Relaxed structures: Fe

In pure Fe, every Fe atom was replaced by Li, V or Mo. Each began in the structure of Fe, and the atoms and the lattice relaxed within its symmetry.

Fe (Im-3m), spin-polarized, relaxed in RPBE (Quantum ESPRESSO):
{"group": "Im-3m", "cell": {"a": 2.868}, "sites": [["Fe", "2a", 0, 0, 0]]}

Li (Im-3m), relaxed in PBE (GPAW):
{"group": "Im-3m", "cell": {"a": 3.438}, "sites": [["Li", "2a", 0, 0, 0]]}

Li (Im-3m), relaxed in PBEsol (SIESTA):
{"group": "Im-3m", "cell": {"a": 3.406}, "sites": [["Li", "2a", 0, 0, 0]]}
